Monoclinic Bi2SeS2 from first principles

Bi2SeS2 was built from Bi2Te3 (R-3m) by replacing Te by S, then replacing 33.3% of the S by Se in an ordered pattern.

The geometry is from PBE+D3(BJ) (VASP, 450 eV cutoff) under symmetry constraints. Single-point runs followed with the hybrid PBE0@PBE (GPAW).

Computing times, on virtual CPUs of a shared server
Method | k-points | One run
PBE+D3(BJ) (VASP) | 7×4×3 | not given
PBE0@PBE (GPAW) | 4×2×2 | 2.2 min on 4 CPUs
One run is the wall time to compute the 10-atom cell from scratch, at fixed geometry with those k-points, plus any analysis of its bands, orbitals and charges, which differs between methods.

Spin-orbit coupling is left out of the properties listed below, though the crystal holds Bi. The formation energy's elemental references include the S8 molecule.

{"space_group": "Pm (No. 6)", "abc_angstrom": [7.02, 4.057, 9.567], "angles": [90, 103.93, 90], "sites": [["S", "1b", 0.7159, 0.5, 0.6467], ["Se", "1a", 0.2086, 0, 0.6205], ["Se", "1a", 0, 0, 0.0039], ["S", "1b", 0.5022, 0.5, 0.0018], ["S", "1a", 0.7835, 0, 0.3643], ["S", "1b", 0.2878, 0.5, 0.3559], ["Bi", "1a", 0.4052, 0, 0.2025], ["Bi", "1b", 0.899, 0.5, 0.2104], ["Bi", "1b", 0.0987, 0.5, 0.7936], ["Bi", "1a", 0.5991, 0, 0.8005]]}

Band gap (eV): PBE+D3(BJ) gives 0.49, PBE0@PBE gives 1.52
Formation energy (eV/atom): PBE+D3(BJ) gives −0.436
Volume per atom (Å³): PBE+D3(BJ) gives 26.45

In PBE+D3(BJ) the gap is direct in this ordered cell; the valence edge is mainly S p and Se p; the conduction edge is mainly Bi p.

At 0 K, the machine-learned potential PET-OMat-S+D3(BJ) finds no imaginary vibration in a supercell of 80 atoms. Its PBE+D3(BJ) energy of mixing from Bi2S3 and Bi2Se3 in the R-3m structure is +10 meV/atom.